Relaxed structures: GaAlP2

In GaAlP2, one Al atom in 9 (site 2 of 3) was replaced by Mg, Hg or Pb. All runs used one cell of 36 atoms, in which the atoms and the lattice relaxed.

GaAlP2 (P3m1), relaxed in r2SCAN:
{"group": "P3m1", "cell": {"a": 3.865, "c": 18.929}, "sites": [["Al", "1a", 0, 0, 0.0005], ["Al", "1b", "1/3", "2/3", 0.666], ["Al", "1c", "2/3", "1/3", 0.8334], ["Ga", "1a", 0, 0, 0.4994], ["Ga", "1b", "1/3", "2/3", 0.1673], ["Ga", "1c", "2/3", "1/3", 0.3332], ["P", "1a", 0, 0, 0.1256], ["P", "1a", 0, 0, 0.6244], ["P", "1b", "1/3", "2/3", 0.2919], ["P", "1b", "1/3", "2/3", 0.7914], ["P", "1c", "2/3", "1/3", 0.458], ["P", "1c", "2/3", "1/3", 0.9587]]}

Mg substituting for Al (site 2 of 3) in GaAlP2 (P3m1), 1 in 9, relaxed in r2SCAN:
{"group": "P31m", "cell": {"a": 6.718, "c": 18.964}, "sites": [["Al", "2b", "1/3", "2/3", 0.832], ["Al", "3c", 0, 0.334, 0.001], ["Al", "3c", 0, 0.6639, 0.6657], ["Ga", "1a", 0, 0, 0.3331], ["Ga", "2b", "1/3", "2/3", 0.3331], ["Ga", "3c", 0, 0.3328, 0.499], ["Ga", "3c", 0, 0.6676, 0.1675], ["Mg", "1a", 0, 0, 0.8344], ["P", "1a", 0, 0, 0.4574], ["P", "1a", 0, 0, 0.9664], ["P", "2b", "1/3", "2/3", 0.4577], ["P", "2b", "1/3", "2/3", 0.9589], ["P", "3c", 0, 0.3315, 0.6232], ["P", "3c", 0, 0.335, 0.1271], ["P", "3c", 0, 0.6524, 0.7892], ["P", "3c", 0, 0.6669, 0.2924]]}

Mg substituting for Al (site 2 of 3) in GaAlP2 (P3m1), 1 in 9, relaxed in PBEsol:
{"group": "P31m", "cell": {"a": 6.704, "c": 18.923}, "sites": [["Al", "2b", "1/3", "2/3", 0.8319], ["Al", "3c", 0, 0.3344, 0.0012], ["Al", "3c", 0, 0.6638, 0.6656], ["Ga", "1a", 0, 0, 0.3331], ["Ga", "2b", "1/3", "2/3", 0.3331], ["Ga", "3c", 0, 0.3328, 0.4988], ["Ga", "3c", 0, 0.6677, 0.1676], ["Mg", "1a", 0, 0, 0.8347], ["P", "1a", 0, 0, 0.4573], ["P", "1a", 0, 0, 0.9667], ["P", "2b", "1/3", "2/3", 0.4576], ["P", "2b", "1/3", "2/3", 0.9589], ["P", "3c", 0, 0.3313, 0.623], ["P", "3c", 0, 0.3351, 0.1273], ["P", "3c", 0, 0.6529, 0.7892], ["P", "3c", 0, 0.667, 0.2925]]}

Hg substituting for Al (site 2 of 3) in GaAlP2 (P3m1), 1 in 9, relaxed in r2SCAN:
{"group": "P31m", "cell": {"a": 6.717, "c": 18.992}, "sites": [["Al", "2b", "1/3", "2/3", 0.8334], ["Al", "3c", 0, 0.3343, 0.0017], ["Al", "3c", 0, 0.664, 0.6647], ["Ga", "1a", 0, 0, 0.333], ["Ga", "2b", "1/3", "2/3", 0.3332], ["Ga", "3c", 0, 0.3327, 0.4986], ["Ga", "3c", 0, 0.6675, 0.1679], ["Hg", "1a", 0, 0, 0.8337], ["P", "1a", 0, 0, 0.4572], ["P", "1a", 0, 0, 0.967], ["P", "2b", "1/3", "2/3", 0.4576], ["P", "2b", "1/3", "2/3", 0.9593], ["P", "3c", 0, 0.3314, 0.6229], ["P", "3c", 0, 0.3348, 0.1273], ["P", "3c", 0, 0.6486, 0.7883], ["P", "3c", 0, 0.6668, 0.2925]]}

Hg substituting for Al (site 2 of 3) in GaAlP2 (P3m1), 1 in 9, relaxed in PBEsol:
{"group": "P31m", "cell": {"a": 6.702, "c": 18.941}, "sites": [["Al", "2b", "1/3", "2/3", 0.8334], ["Al", "3c", 0, 0.3343, 0.0017], ["Al", "3c", 0, 0.6641, 0.6648], ["Ga", "1a", 0, 0, 0.333], ["Ga", "2b", "1/3", "2/3", 0.3331], ["Ga", "3c", 0, 0.3327, 0.4986], ["Ga", "3c", 0, 0.6675, 0.1679], ["Hg", "1a", 0, 0, 0.8338], ["P", "1a", 0, 0, 0.4572], ["P", "1a", 0, 0, 0.9664], ["P", "2b", "1/3", "2/3", 0.4576], ["P", "2b", "1/3", "2/3", 0.9593], ["P", "3c", 0, 0.3314, 0.6228], ["P", "3c", 0, 0.3347, 0.1274], ["P", "3c", 0, 0.6505, 0.7886], ["P", "3c", 0, 0.6668, 0.2925]]}

Pb substituting for Al (site 2 of 3) in GaAlP2 (P3m1), 1 in 9, spin-polarized, relaxed in r2SCAN:
{"group": "P31m", "cell": {"a": 6.745, "c": 19.079}, "sites": [["Al", "2b", "1/3", "2/3", 0.8347], ["Al", "3c", 0, 0.3378, 0.0042], ["Al", "3c", 0, 0.6609, 0.6624], ["Ga", "1a", 0, 0, 0.333], ["Ga", "2b", "1/3", "2/3", 0.3333], ["Ga", "3c", 0, 0.3318, 0.4976], ["Ga", "3c", 0, 0.6675, 0.1691], ["P", "1a", 0, 0, 0.4563], ["P", "1a", 0, 0, 0.9723], ["P", "2b", "1/3", "2/3", 0.4574], ["P", "2b", "1/3", "2/3", 0.9599], ["P", "3c", 0, 0.3294, 0.622], ["P", "3c", 0, 0.3355, 0.1283], ["P", "3c", 0, 0.6256, 0.7859], ["P", "3c", 0, 0.667, 0.2928], ["Pb", "1a", 0, 0, 0.8314]]}

Pb substituting for Al (site 2 of 3) in GaAlP2 (P3m1), 1 in 9, spin-polarized, relaxed in PBEsol:
{"group": "P31m", "cell": {"a": 6.728, "c": 19.044}, "sites": [["Al", "2b", "1/3", "2/3", 0.8348], ["Al", "3c", 0, 0.3382, 0.0044], ["Al", "3c", 0, 0.6613, 0.6622], ["Ga", "1a", 0, 0, 0.3329], ["Ga", "2b", "1/3", "2/3", 0.3333], ["Ga", "3c", 0, 0.3318, 0.4973], ["Ga", "3c", 0, 0.6676, 0.1691], ["P", "1a", 0, 0, 0.4562], ["P", "1a", 0, 0, 0.9727], ["P", "2b", "1/3", "2/3", 0.4573], ["P", "2b", "1/3", "2/3", 0.96], ["P", "3c", 0, 0.3296, 0.6217], ["P", "3c", 0, 0.3354, 0.1285], ["P", "3c", 0, 0.6274, 0.7857], ["P", "3c", 0, 0.667, 0.2928], ["Pb", "1a", 0, 0, 0.8321]]}
